Relaxed structures from a DFT study of interstitial Cr in HfZrO4 (Cmmm)

They can include metastable forms and reference structures, such as a clean host or a free molecule. Learned potentials proposed many of the starting structures, and made any amorphous part.

A periodic cell (CrHf12O48Zr12, charge +6), relaxed in r2SCAN:
73
Lattice="6.855 -6.8707 0 -6.855 -6.8707 0 0 0 -9.7154" pbc="T T T"
O -1.374 -10.242 -9.701
Hf -6.751 -6.886 -9.672
O -4.695 -6.861 -9.654
O 4.845 -6.901 -9.674
O 1.313 -3.437 -9.665
Hf 3.368 -3.383 -9.667
Hf 0.094 -6.711 -9.598
Hf -3.469 -3.502 -9.628
O 0.047 -12.374 -8.118
Zr 0.041 -10.263 -8.111
O -3.409 -8.971 -8.087
O 3.385 -8.982 -8.122
O 0.086 -8.145 -8.126
Zr -3.253 -6.906 -8.092
Zr 3.412 -6.877 -8.091
O 3.419 -4.765 -8.116
O -3.42 -4.724 -8.056
Zr -0.117 -3.355 -8.077
O 0.026 -1.299 -8.085
O 0.028 -5.525 -8.04
O -4.711 -6.869 -6.554
O -1.374 -10.259 -6.528
Hf 3.363 -10.269 -6.514
O 4.832 -6.915 -6.512
Hf -6.768 -6.812 -6.512
O 1.323 -3.411 -6.528
Hf 3.376 -3.449 -6.523
O 1.304 -10.221 -6.438
O -1.997 -6.951 -6.421
Hf 0.093 -6.935 -6.449
O 2.173 -6.933 -6.408
O -1.414 -3.303 -6.402
O -3.462 -4.818 -5.039
Zr -0.173 -10.338 -4.944
O -3.419 -9.002 -4.869
Zr -3.492 -6.961 -4.936
Zr 3.642 -6.75 -4.927
O 0.055 -5.495 -4.928
Zr 0.081 -3.341 -4.906
O 0.078 -1.277 -4.876
O -0.018 -12.389 -4.846
O 3.473 -4.755 -4.848
O 0.159 -8.175 -4.687
O 3.107 -8.985 -4.457
Hf -3.448 -10.252 -3.252
O 1.425 -10.334 -3.261
Hf -6.794 -6.901 -3.253
O 2.1 -6.925 -3.275
Hf -0.182 -6.589 -3.32
O -2.163 -6.475 -3.254
Hf -3.162 -4.008 -3.3
O -1.342 -10.242 -3.226
O 4.805 -6.922 -3.217
O -4.742 -6.806 -3.245
O -1.306 -3.466 -3.243
O 1.361 -3.436 -3.242
Cr 1.931 -8.661 -3.022
O 0.489 -8.332 -2.04
O 3.113 -8.953 -1.848
O -0.016 -12.441 -1.621
O -3.427 -8.972 -1.632
Zr -3.479 -6.93 -1.564
O 0.088 -5.565 -1.616
O 3.479 -4.699 -1.619
Zr 0.075 -3.375 -1.585
O 0.078 -1.311 -1.617
Zr -0.17 -10.464 -1.546
Zr 3.669 -6.647 -1.517
O -3.495 -4.779 -1.52
O 1.315 -10.255 -0.07
O -1.971 -6.909 -0.075
O 2.162 -6.878 -0.076
O -1.402 -3.388 -0.062

A periodic cell (CrHf12O48Zr12, charge +5, atomic moments summing to 0.9 μB), relaxed in r2SCAN:
73
Lattice="6.855 -6.8707 0 -6.855 -6.8707 0 0 0 -9.7154" pbc="T T T"
Hf -0.053 -13.626 -9.702
O 1.297 -10.316 -9.66
O -4.756 -6.859 -9.688
Hf -0.027 -6.861 -9.71
O 2.044 -6.851 -9.711
O 4.756 -6.871 -9.704
Hf -3.413 -3.546 -9.695
O -1.367 -3.423 -9.699
Hf 3.414 -3.443 -9.71
Zr -0.103 -10.23 -8.085
O -3.414 -9.03 -8.061
O 3.41 -9.017 -8.139
O -0.046 -8.143 -8.06
Zr -3.412 -6.941 -8.108
Zr 3.396 -6.927 -8.116
O -0.11 -5.515 -8.096
O 3.503 -4.784 -8.098
Zr -0.003 -3.372 -8.117
O -0.014 -1.281 -8.138
O -0.126 -12.351 -8.036
O -3.334 -4.826 -8.035
O 1.379 -10.332 -6.587
O -4.838 -6.845 -6.566
O 4.727 -6.927 -6.469
Hf 6.758 -6.92 -6.521
O 2.054 -6.83 -6.473
Hf 0.046 -6.73 -6.521
Hf 3.335 -3.568 -6.523
O 1.333 -3.47 -6.472
Hf -3.365 -3.382 -6.523
O -1.337 -3.369 -6.472
O -1.363 -9.984 -6.182
O -2.073 -7.223 -6.163
Zr 0.384 -10.503 -4.899
O -3.513 -8.955 -4.872
O 3.338 -8.996 -4.854
O 0.043 -8.205 -4.86
Zr 3.422 -6.906 -4.858
Zr -3.815 -6.679 -4.881
Zr -0.041 -3.389 -4.859
O 0.045 -1.302 -4.851
O 0.029 -12.444 -4.85
O -0.071 -5.524 -4.845
O 3.458 -4.767 -4.843
O -3.512 -4.718 -4.85
Cr -1.724 -8.609 -4.726
O -1.44 -9.895 -3.538
O -2.047 -7.252 -3.507
O 1.354 -10.292 -3.171
Hf 3.472 -10.254 -3.186
O -4.823 -6.861 -3.168
O 4.737 -6.932 -3.234
Hf 6.772 -6.91 -3.188
O 2.079 -6.824 -3.223
Hf 0.1 -6.708 -3.171
Hf 3.262 -3.586 -3.169
O 1.298 -3.47 -3.221
O -1.355 -3.367 -3.236
O -0.089 -12.344 -1.661
O -3.439 -9.029 -1.657
O -0.023 -8.146 -1.655
O -3.376 -4.82 -1.661
O 3.385 -9.026 -1.558
Zr -3.481 -6.932 -1.565
Zr 3.428 -6.937 -1.575
O -0.1 -5.507 -1.602
O 3.473 -4.79 -1.607
Zr -0.051 -3.361 -1.574
O -0.01 -1.274 -1.562
Zr 0.066 -10.241 -1.528
O -1.354 -10.238 -0.015
O -2.111 -6.934 -0.006
O 1.342 -3.445 -0.001

A periodic cell (CrHf12O48Zr12, charge +5, atomic moments summing to 0.9 μB), relaxed in r2SCAN:
73
Lattice="6.855 -6.8707 0 -6.855 -6.8707 0 0 0 -9.7154" pbc="T T T"
Hf -3.357 -10.281 -9.657
Hf -0.079 -6.903 -9.658
O 2.034 -6.935 -9.678
O 1.387 -3.379 -9.678
O -1.301 -10.333 -9.64
O -2.133 -6.853 -9.639
Hf 6.782 -6.809 -9.619
Hf -3.361 -3.502 -9.623
Zr 0.134 -10.274 -8.068
O -3.41 -8.981 -8.075
O 3.499 -8.994 -8.09
O -0.023 -8.203 -8.075
Zr -3.57 -6.91 -8.067
Zr 3.448 -6.882 -8.084
O -0.006 -5.539 -8.091
O 3.426 -4.775 -8.09
Zr -0.027 -3.433 -8.082
O -0.079 -1.317 -8.091
O -0.005 -12.452 -8.045
O -3.429 -4.731 -8.047
Hf -3.363 -10.324 -6.497
O -1.307 -10.322 -6.515
O -2.127 -6.863 -6.516
Hf -0.072 -6.859 -6.496
O 2.033 -6.941 -6.503
Hf 6.773 -6.924 -6.452
Hf -3.351 -3.393 -6.456
O 1.388 -3.373 -6.503
O 1.415 -10.202 -6.401
O -4.85 -6.982 -6.401
O 4.706 -6.902 -6.414
O -1.287 -3.409 -6.415
O 0.006 -12.389 -4.926
Zr -0.065 -10.239 -4.888
O -3.384 -9.009 -4.851
O -0.051 -8.176 -4.851
Zr -3.366 -6.946 -4.891
Zr 3.232 -6.797 -4.914
O -3.441 -4.799 -4.93
Zr 0.19 -3.514 -4.914
O 0.037 -5.547 -4.838
O 3.384 -4.767 -4.838
O 3.687 -8.976 -4.567
O -0.265 -1.338 -4.574
Hf 0.209 -13.428 -3.262
O 4.768 -6.867 -3.268
Hf -3.643 -3.762 -3.268
O -1.349 -3.448 -3.269
O -1.344 -10.351 -3.226
O 1.284 -10.392 -3.22
Hf -3.392 -10.275 -3.231
Hf -0.044 -6.91 -3.231
O 2.053 -6.918 -3.207
O -4.714 -6.784 -3.22
O -2.091 -6.833 -3.225
O 1.369 -3.396 -3.208
Cr 5.135 -8.592 -3.093
O 3.793 -8.922 -1.904
O -0.372 -1.394 -1.908
O -0.032 -12.421 -1.557
Zr -0.066 -10.259 -1.561
O -3.375 -8.991 -1.601
O -0.06 -8.193 -1.601
Zr -3.369 -6.927 -1.558
O 0.024 -5.576 -1.603
O -3.4 -4.761 -1.558
O 3.397 -4.738 -1.603
Zr 3.238 -6.725 -1.526
Zr 0.181 -3.586 -1.527
O 1.417 -10.247 -0.041
O -4.85 -6.936 -0.04
O 4.718 -6.875 -0.038
O -1.296 -3.438 -0.038

A periodic cell (CrHf12O48Zr12, charge +4, atomic moments summing to 1.8 μB), relaxed in r2SCAN:
73
Lattice="6.855 -6.8707 0 -6.855 -6.8707 0 0 0 -9.7154" pbc="T T T"
O 1.347 -10.359 -9.712
O 2.087 -6.585 -9.471
O 1.391 -3.763 -9.431
O -0.052 -12.427 -8.108
Zr 0.011 -10.337 -8.103
O -3.423 -8.967 -8.109
O 3.528 -9.035 -8.106
O 0.029 -8.212 -8.103
Zr 3.798 -7.072 -8.121
Zr -3.401 -6.84 -8.107
O -0.059 -5.538 -8.105
Cr 1.728 -5.151 -8.108
O -3.343 -4.75 -8.105
O 3.516 -4.77 -8.099
Zr -0.341 -3.234 -8.09
O -0.06 -1.274 -8.105
O 2.072 -6.549 -6.773
O 1.373 -3.719 -6.738
O 1.345 -10.363 -6.498
O -1.328 -10.273 -6.469
O -2.07 -6.901 -6.469
O -4.741 -6.818 -6.5
Hf -3.335 -10.164 -6.43
Hf -0.07 -7.001 -6.432
O 4.818 -6.875 -6.409
Hf -6.779 -6.816 -6.443
Hf -3.472 -3.487 -6.441
O -1.368 -3.419 -6.389
O -3.495 -8.949 -4.856
O 3.356 -8.921 -4.919
O 0.103 -8.223 -4.865
O 0.022 -5.593 -4.89
O 3.437 -4.711 -4.893
Zr 0.068 -3.502 -4.86
O 0.102 -1.379 -4.918
O 0.01 -12.453 -4.817
Zr 0.033 -10.362 -4.84
Zr -3.434 -6.81 -4.84
Zr 3.427 -6.799 -4.841
O -3.407 -4.722 -4.816
Hf 3.441 -10.193 -3.251
O -2.062 -6.9 -3.251
O 2.093 -6.811 -3.251
O -1.281 -3.422 -3.253
Hf -3.4 -10.299 -3.247
O -1.33 -10.277 -3.248
O 1.377 -10.312 -3.25
O -4.768 -6.865 -3.245
Hf 0.008 -6.877 -3.249
O 4.745 -6.884 -3.248
O 1.371 -3.496 -3.244
Hf 0.024 -0.112 -3.249
O 0.014 -12.456 -1.679
Zr 0.04 -10.366 -1.659
Zr -3.422 -6.813 -1.657
O -3.399 -4.723 -1.68
Zr 0.025 -3.505 -1.664
O -3.492 -8.954 -1.631
O 3.364 -8.926 -1.58
O 0.102 -8.228 -1.638
Zr 3.406 -6.803 -1.645
O 0.024 -5.594 -1.605
O 3.444 -4.714 -1.605
O 0.104 -1.384 -1.579
Hf -3.324 -10.177 -0.067
Hf -0.053 -7.01 -0.065
O 4.83 -6.888 -0.104
Hf -6.773 -6.821 -0.055
Hf -3.47 -3.49 -0.056
O -1.358 -3.432 -0.089
O -1.324 -10.278 -0.027
O -2.064 -6.901 -0.025
O -4.736 -6.815 0

A periodic cell (CrHf12O48Zr12, charge +3, atomic moments summing to 2.7 μB), relaxed in r2SCAN:
73
Lattice="6.855 -6.8707 0 -6.855 -6.8707 0 0 0 -9.7154" pbc="T T T"
O 1.415 -10.388 -9.68
O -2.115 -6.853 -9.696
O 2.037 -6.758 -9.68
O -1.289 -3.423 -9.696
O 3.409 -8.933 -8.19
O 0.044 -8.213 -8.189
O -0.039 -12.417 -8.084
Zr -0.023 -10.347 -8.135
O -3.446 -8.982 -8.118
Zr -3.533 -6.943 -8.136
Zr 3.475 -6.8 -8.136
O 3.49 -4.731 -8.085
Zr 0.128 -3.333 -8.136
O 0.041 -1.294 -8.119
O -0.252 -5.527 -7.864
O -3.153 -4.754 -7.858
Hf -3.383 -10.285 -6.479
O -1.32 -10.228 -6.479
O 1.326 -10.21 -6.479
Hf 3.299 -9.974 -6.483
Hf 0.152 -7.175 -6.478
O -2.079 -7.015 -6.478
O 2.127 -6.941 -6.48
O 4.772 -6.92 -6.479
Hf 6.835 -6.863 -6.478
O -4.791 -6.847 -6.478
Cr -1.703 -5.141 -6.479
O 1.387 -3.431 -6.479
O -1.324 -3.264 -6.478
O -0.252 -5.525 -5.097
O -3.149 -4.753 -5.094
O -0.04 -12.416 -4.872
O 3.49 -4.733 -4.874
Zr -0.025 -10.346 -4.824
O -3.444 -8.983 -4.84
O 3.408 -8.936 -4.77
O 0.044 -8.213 -4.768
Zr -3.533 -6.948 -4.821
Zr 3.474 -6.803 -4.823
Zr 0.127 -3.334 -4.822
O 0.042 -1.294 -4.839
O 1.415 -10.39 -3.28
O -2.113 -6.854 -3.263
O 2.038 -6.758 -3.278
O -1.289 -3.422 -3.263
Hf -0.036 -13.704 -3.209
Hf -3.37 -10.316 -3.213
O -1.301 -10.285 -3.2
O 4.752 -6.864 -3.2
O -4.793 -6.79 -3.233
Hf -0.052 -6.826 -3.228
Hf -3.351 -3.458 -3.236
O 1.389 -3.486 -3.233
O -0.007 -12.383 -1.622
Zr 0.115 -10.282 -1.622
O -3.434 -8.975 -1.621
O 3.434 -9.018 -1.623
O 0.017 -8.13 -1.621
Zr -3.421 -6.868 -1.623
Zr 3.337 -6.864 -1.621
O -0.046 -5.518 -1.622
O -3.356 -4.757 -1.623
O 3.458 -4.762 -1.621
Zr 0.019 -3.407 -1.623
O 0.032 -1.302 -1.62
Hf -0.035 -13.7 -0.032
Hf -3.368 -10.314 -0.029
O -1.3 -10.284 -0.043
O 4.752 -6.864 -0.044
O -4.792 -6.789 -0.01
Hf -0.052 -6.821 -0.01
O 1.388 -3.486 -0.009
Hf -3.351 -3.449 -0.017

A periodic cell (CrHf12O48Zr12, charge +2, atomic moments summing to 1.8 μB), relaxed in r2SCAN:
73
Lattice="6.855 -6.8707 0 -6.855 -6.8707 0 0 0 -9.7154" pbc="T T T"
Hf 0.051 -13.682 -9.706
O -1.382 -10.331 -9.708
Hf 3.367 -10.317 -9.711
O 2.11 -6.854 -9.69
O -2.056 -6.795 -9.709
Hf 0.041 -6.818 -9.696
O 1.308 -3.4 -9.69
Hf 3.375 -3.437 -9.696
O 0.055 -12.373 -8.097
Zr -0.014 -10.262 -8.098
O -3.418 -8.97 -8.098
O 3.432 -9.003 -8.098
O -0.018 -8.157 -8.099
Zr -3.422 -6.865 -8.097
Zr 3.502 -6.86 -8.096
O 0.019 -5.502 -8.098
O -3.491 -4.754 -8.098
O 3.399 -4.753 -8.098
Zr -0.082 -3.397 -8.097
O -0.013 -1.252 -8.098
Hf 0.051 -13.679 -6.482
O -1.38 -10.331 -6.488
O 1.305 -10.26 -6.464
Hf 3.371 -10.318 -6.485
O -4.739 -6.863 -6.464
O 2.11 -6.857 -6.505
O -2.055 -6.796 -6.488
Hf 0.041 -6.82 -6.5
O 4.821 -6.752 -6.455
O -1.4 -3.504 -6.453
O 1.31 -3.4 -6.506
Hf 3.38 -3.438 -6.499
Zr -0.098 -10.208 -4.889
O -3.398 -8.978 -4.88
O 3.468 -8.934 -4.939
O -0.04 -8.148 -4.88
Zr -3.333 -6.921 -4.89
Zr 3.415 -6.81 -4.878
Zr 0.004 -3.445 -4.881
O -0.047 -1.323 -4.941
O 0.045 -5.528 -4.849
O 3.374 -4.729 -4.848
O 0.239 -12.371 -4.689
O -3.674 -4.757 -4.687
Cr 1.71 -11.998 -3.241
O -1.382 -10.306 -3.24
O 1.318 -10.076 -3.241
Hf 3.488 -10.043 -3.238
O -4.753 -7.049 -3.241
O 2.096 -6.907 -3.241
O 4.764 -6.883 -3.239
O -2.054 -6.819 -3.241
Hf 0.027 -6.847 -3.241
O -1.344 -3.374 -3.239
Hf 3.39 -3.408 -3.241
O 1.321 -3.349 -3.239
Hf -0.068 -0.212 -3.24
O 0.242 -12.37 -1.797
O -3.673 -4.756 -1.792
Zr -0.102 -10.207 -1.59
O -3.398 -8.979 -1.601
O -0.038 -8.148 -1.601
Zr -3.335 -6.919 -1.593
Zr 3.418 -6.809 -1.599
O 0.044 -5.528 -1.633
O 3.374 -4.728 -1.633
Zr 0.001 -3.445 -1.599
O 3.465 -8.932 -1.54
O -0.048 -1.322 -1.54
O 1.304 -10.264 -0.016
O -4.74 -6.864 -0.017
O 4.819 -6.751 -0.026
O -1.401 -3.503 -0.025

A periodic cell (CrHf12O48Zr12, charge +1, atomic moments summing to 2.6 μB), relaxed in r2SCAN:
73
Lattice="6.855 -6.8707 0 -6.855 -6.8707 0 0 0 -9.7154" pbc="T T T"
Hf 3.457 -10.234 -9.694
Hf 0.014 -6.856 -9.701
O 4.748 -6.91 -9.701
O -1.35 -3.4 -9.7
Hf 3.377 -3.431 -9.697
Hf -0.039 -0.086 -9.688
O -1.395 -10.261 -9.646
O -2.064 -6.89 -9.628
O -0.021 -12.443 -8.119
Zr 0.025 -10.34 -8.12
O -3.488 -8.965 -8.096
O 3.368 -8.967 -8.097
O 0.06 -8.221 -8.12
Zr -3.486 -6.85 -8.079
Zr 3.398 -6.837 -8.089
O -0.025 -5.561 -8.081
O -3.432 -4.738 -8.12
O 3.401 -4.74 -8.086
Zr 0.009 -3.46 -8.085
O -0.018 -1.343 -8.074
Hf -3.42 -10.261 -6.481
O -1.331 -10.296 -6.511
O 1.351 -10.348 -6.496
Hf -0.04 -6.913 -6.482
O 2.046 -6.854 -6.489
O 4.744 -6.859 -6.478
Hf 6.819 -6.857 -6.477
O -4.812 -6.82 -6.464
Hf -3.427 -3.443 -6.487
O -1.355 -3.437 -6.481
O 1.345 -3.445 -6.484
O -2.126 -6.88 -6.44
Zr 0.028 -10.327 -4.881
O 3.395 -8.949 -4.902
O 0.036 -8.211 -4.859
Zr 3.366 -6.831 -4.881
O -0.015 -5.562 -4.874
O 3.404 -4.737 -4.877
Zr 0.009 -3.467 -4.879
O 0.022 -1.339 -4.878
O -0.039 -12.436 -4.842
O -3.528 -8.948 -4.845
Zr -3.484 -6.831 -4.841
O -3.438 -4.722 -4.841
O -1.408 -10.274 -3.346
Hf 3.451 -10.19 -3.283
Hf 6.763 -6.957 -3.274
O -2.081 -6.91 -3.296
Hf 0 -6.87 -3.259
O 4.729 -6.915 -3.269
O -1.349 -3.371 -3.272
Hf 3.372 -3.439 -3.259
O 1.331 -10.346 -3.197
O 2.064 -6.842 -3.228
O 1.316 -3.465 -3.229
O -4.832 -6.645 -3.103
Cr 1.687 -11.98 -1.718
Zr -0.255 -10.23 -1.654
O -0.218 -12.444 -1.628
O -3.407 -9.002 -1.629
O 3.392 -8.956 -1.617
O -0.057 -8.168 -1.614
Zr -3.253 -6.933 -1.585
Zr 3.426 -6.841 -1.617
O -0.063 -5.552 -1.627
O -3.245 -4.729 -1.645
O 3.46 -4.744 -1.621
Zr -0.045 -3.458 -1.629
O -0.001 -1.342 -1.629
O 1.355 -10.523 -0.165
O -4.789 -6.873 -0.009
O 2.073 -6.831 -0.015
O 1.317 -3.454 -0.018

A periodic cell (CrHf12O48Zr12, charge +6), relaxed in r2SCAN:
73
Lattice="6.855 -6.8707 0 -6.855 -6.8707 0 0 0 -9.7154" pbc="T T T"
O 2.056 -6.47 -9.411
O 1.408 -3.837 -9.403
O -0.033 -12.42 -8.106
Zr 0.047 -10.341 -8.105
O -3.492 -8.987 -8.106
O 3.525 -9.039 -8.106
O 0.098 -8.191 -8.108
Zr 3.822 -7.105 -8.1
Zr -3.44 -6.836 -8.105
O -0.003 -5.527 -8.103
Cr 1.73 -5.152 -8.116
O -3.358 -4.757 -8.106
O 3.464 -4.779 -8.101
Zr -0.363 -3.2 -8.105
O -0.059 -1.268 -8.106
O 2.057 -6.475 -6.806
O 1.402 -3.831 -6.799
O 1.343 -10.365 -6.484
O -1.326 -10.254 -6.488
O -2.065 -6.922 -6.489
O -4.734 -6.812 -6.483
Hf -3.304 -10.142 -6.409
Hf -0.087 -7.035 -6.409
O 4.823 -6.857 -6.415
Hf -6.762 -6.799 -6.437
Hf -3.485 -3.506 -6.436
O -1.359 -3.451 -6.415
O 3.361 -8.914 -4.933
O 0.047 -5.596 -4.914
O 3.416 -4.711 -4.914
O 0.102 -1.391 -4.933
O 0.008 -12.461 -4.808
Zr 0.019 -10.377 -4.835
O -3.493 -8.949 -4.849
O 0.102 -8.229 -4.848
Zr -3.409 -6.801 -4.836
Zr 3.459 -6.807 -4.821
O -3.4 -4.716 -4.808
Zr 0.017 -3.497 -4.832
Hf 3.399 -10.184 -3.251
O -1.299 -3.422 -3.258
Hf -3.421 -10.307 -3.247
O -1.351 -10.303 -3.248
O 1.36 -10.304 -3.248
O -4.751 -6.874 -3.249
O -2.041 -6.875 -3.248
Hf 0.029 -6.87 -3.249
O 4.763 -6.884 -3.248
O 2.116 -6.803 -3.246
O 1.347 -3.503 -3.247
Hf 0.065 -0.121 -3.249
O 0.006 -12.462 -1.688
Zr 0.02 -10.377 -1.663
Zr -3.414 -6.8 -1.662
Zr 3.462 -6.809 -1.673
O -3.396 -4.714 -1.689
Zr -0.011 -3.496 -1.685
O -3.49 -8.947 -1.647
O 3.367 -8.914 -1.564
O 0.099 -8.229 -1.647
O 0.045 -5.593 -1.581
O 3.417 -4.711 -1.58
O 0.097 -1.392 -1.565
Hf -3.3 -10.141 -0.088
Hf -0.093 -7.035 -0.088
O 4.819 -6.853 -0.075
Hf -6.764 -6.801 -0.06
Hf -3.485 -3.507 -0.06
O -1.359 -3.452 -0.08
O 1.343 -10.365 -0.013
O -1.325 -10.257 -0.008
O -2.068 -6.922 -0.008
O -4.736 -6.811 -0.013

A periodic cell (CrHf12O48Zr12, charge +5, atomic moments summing to 0.9 μB), relaxed in r2SCAN:
73
Lattice="6.855 -6.8707 0 -6.855 -6.8707 0 0 0 -9.7154" pbc="T T T"
O 2.081 -6.533 -9.437
O 1.385 -3.793 -9.419
O -0.042 -12.417 -8.107
Zr 0.02 -10.334 -8.104
O 3.533 -9.051 -8.106
O -3.441 -8.978 -8.111
O 0.048 -8.199 -8.103
Zr 3.801 -7.103 -8.106
Zr -3.413 -6.844 -8.108
O -0.004 -5.526 -8.114
Cr 1.729 -5.151 -8.113
O -3.35 -4.76 -8.105
O 3.464 -4.781 -8.092
Zr -0.344 -3.203 -8.103
O -0.067 -1.256 -8.106
O 2.077 -6.519 -6.79
O 1.379 -3.767 -6.775
O 1.341 -10.365 -6.492
O -1.337 -10.267 -6.476
O -2.059 -6.905 -6.477
O -4.733 -6.814 -6.493
Hf -3.332 -10.146 -6.415
Hf -0.066 -7.021 -6.414
O 4.824 -6.866 -6.413
Hf -6.768 -6.798 -6.438
Hf -3.48 -3.506 -6.436
O -1.363 -3.437 -6.405
O -3.497 -8.944 -4.852
O 3.359 -8.918 -4.93
O 0.105 -8.229 -4.856
O 0.03 -5.599 -4.896
O 3.428 -4.706 -4.9
O 0.104 -1.386 -4.931
O 0.008 -12.458 -4.807
Zr 0.023 -10.371 -4.839
Zr -3.416 -6.804 -4.837
Zr 3.442 -6.799 -4.835
O -3.404 -4.719 -4.806
Zr 0.045 -3.508 -4.847
O 2.106 -6.808 -3.25
O -1.288 -3.422 -3.256
Hf -3.413 -10.304 -3.247
O -1.34 -10.283 -3.249
O 1.367 -10.31 -3.249
Hf 3.421 -10.179 -3.249
O -4.759 -6.867 -3.247
O -2.051 -6.894 -3.248
Hf 0.022 -6.873 -3.248
O 4.751 -6.884 -3.247
O 1.358 -3.499 -3.244
Hf 0.043 -0.127 -3.249
O 0.01 -12.459 -1.69
Zr 0.025 -10.374 -1.66
Zr -3.415 -6.805 -1.658
Zr 3.429 -6.798 -1.656
O -3.398 -4.718 -1.69
Zr 0.011 -3.507 -1.669
O -3.495 -8.947 -1.64
O 3.363 -8.92 -1.565
O 0.105 -8.234 -1.644
O 0.033 -5.599 -1.596
O 3.435 -4.707 -1.601
O 0.101 -1.388 -1.567
Hf -3.324 -10.156 -0.083
Hf -0.063 -7.031 -0.082
O 4.824 -6.868 -0.087
Hf -6.769 -6.801 -0.061
Hf -3.48 -3.508 -0.059
O -1.361 -3.442 -0.083
O 1.341 -10.363 -0.004
O -1.334 -10.273 -0.019
O -2.056 -6.908 -0.02
O -4.734 -6.811 -0.006

A periodic cell (CrHf24O96Zr24, charge +4, atomic moments summing to 1.8 μB), relaxed in r2SCAN:
145
Lattice="-13.71 0 0 -6.855 -6.8707 9.7154 -6.855 6.8707 9.7154" pbc="T T T"
Zr -3.084 -0.21 1.603
Zr -10.278 0.002 1.617
O -4.81 0.329 2.951
O -11.62 0.016 3.223
O -8.935 -0.001 3.248
Hf -6.938 -0.11 3.303
O -15.775 0.001 3.313
Hf -13.662 0.009 3.252
O -3.486 -2.068 4.817
O -6.843 1.288 4.845
O -3.442 2.149 4.842
O -10.3 -2.101 4.852
O -13.69 -1.336 4.85
O -6.784 -1.339 4.864
Zr -10.306 0.013 4.883
Zr -17.149 0.058 4.908
O -13.699 1.307 4.877
O -10.299 2.126 4.877
Zr -13.691 3.423 4.885
Zr -6.819 3.383 4.899
Hf -10.28 -3.434 6.435
O -15.812 -0.006 6.446
O -8.178 3.441 6.443
O -12.363 -3.465 6.471
Hf -17.147 -3.382 6.483
O -15.036 -3.429 6.506
O -8.202 -3.417 6.482
O -5.505 -3.436 6.47
Hf -13.702 -0.051 6.47
O -11.633 0.001 6.484
O -8.936 -0.018 6.472
Hf -6.858 0 6.518
O -4.775 0.03 6.483
Hf -17.132 3.438 6.519
O -15.057 3.449 6.473
O -12.359 3.429 6.483
O -5.503 3.406 6.487
Hf -10.283 3.486 6.469
Zr -13.703 -3.492 8.042
O -13.696 -5.583 8.112
O -6.839 -5.561 8.077
O -17.148 -4.741 8.076
O -10.293 -4.723 8.109
Zr -6.831 -3.448 8.07
O -17.157 -2.099 8.103
O -10.353 -2.096 8.09
O -13.653 -1.367 8.137
O -6.838 -1.334 8.102
Zr -17.146 0.009 8.127
Zr -10.277 0.039 8.098
O -13.725 1.303 8.068
O -6.859 1.316 8.105
O -17.132 2.119 8.105
O -10.267 2.129 8.068
Zr -13.712 3.395 8.096
Zr -6.852 3.428 8.119
O -17.151 4.771 8.102
O -10.341 4.797 8.134
O -13.642 5.527 8.082
O -6.827 5.535 8.101
O -15.072 -3.438 9.641
O -18.47 -6.852 9.729
O -19.227 -3.451 9.731
Hf -17.185 -3.444 9.701
O -8.202 -3.434 9.706
Hf -10.197 -3.324 9.65
Hf -20.559 -0.01 9.727
O -18.475 -0.008 9.733
O -15.777 0.001 9.705
Hf -13.694 0.048 9.687
O -11.622 0.029 9.718
O -8.936 -0.025 9.705
O -19.229 3.443 9.731
Hf -17.144 3.446 9.727
O -12.371 3.408 9.718
Hf -10.299 3.386 9.685
O -8.217 3.435 9.703
O -15.055 3.461 9.705
Hf -13.781 6.75 9.653
O -11.645 -6.582 9.965
O -12.325 -3.766 10.006
O -20.612 -5.554 11.333
O -13.787 -5.528 11.331
Cr -11.996 -5.15 11.332
O -17.09 -4.752 11.336
O -10.204 -4.778 11.342
Zr -20.569 -3.437 11.337
O -17.03 -2.128 11.335
O -10.288 -2.114 11.331
O -20.569 -1.337 11.335
O -13.701 -1.286 11.335
Zr -17.109 0.009 11.337
Zr -10.266 0.019 11.335
O -20.585 1.317 11.335
O -13.721 1.327 11.334
O -17.117 2.119 11.335
O -10.271 2.108 11.335
Zr -20.593 3.427 11.331
Zr -13.726 3.417 11.334
O -10.291 4.721 11.334
O -17.133 4.773 11.335
O -20.67 5.564 11.334
O -13.704 5.55 11.338
Zr -14.055 -3.224 11.353
O -12.348 -3.72 12.705
O -19.231 -3.453 12.94
Hf -20.558 -0.01 12.943
O -18.474 -0.008 12.938
O -19.227 3.444 12.935
Hf -17.143 3.446 12.942
O -21.916 -3.429 12.964
Hf -17.191 -3.443 12.971
O -15.087 -3.422 13.047
Hf -10.21 -3.313 13.017
O -22.647 -0.025 12.964
O -15.775 0.001 12.966
O -11.621 0.028 12.951
Hf -13.693 0.05 12.984
O -21.926 3.435 12.964
O -12.371 3.407 12.951
Hf -10.298 3.389 12.982
O -15.056 3.46 12.964
O -13.65 -1.361 14.535
Zr -17.141 0.008 14.549
Zr -20.554 3.427 14.54
O -17.166 -2.099 14.568
O -10.351 -2.091 14.588
O -20.55 -1.335 14.568
Zr -23.991 0.041 14.573
O -20.569 1.317 14.564
O -13.724 1.308 14.601
O -23.978 2.133 14.601
O -17.134 2.12 14.565
Zr -13.715 3.398 14.571
Hf -13.708 -0.05 16.2
O -22.645 -0.013 16.196
Hf -20.569 -0.002 16.151
O -18.488 0.031 16.183
O -15.813 -0.004 16.226
O -11.632 0.007 16.187
Zr -24.01 0.014 17.785
Zr -17.17 0.053 17.769
O -15.761 -0.012 19.339
Hf -27.366 0.008 19.414
O -22.641 -0.005 19.421
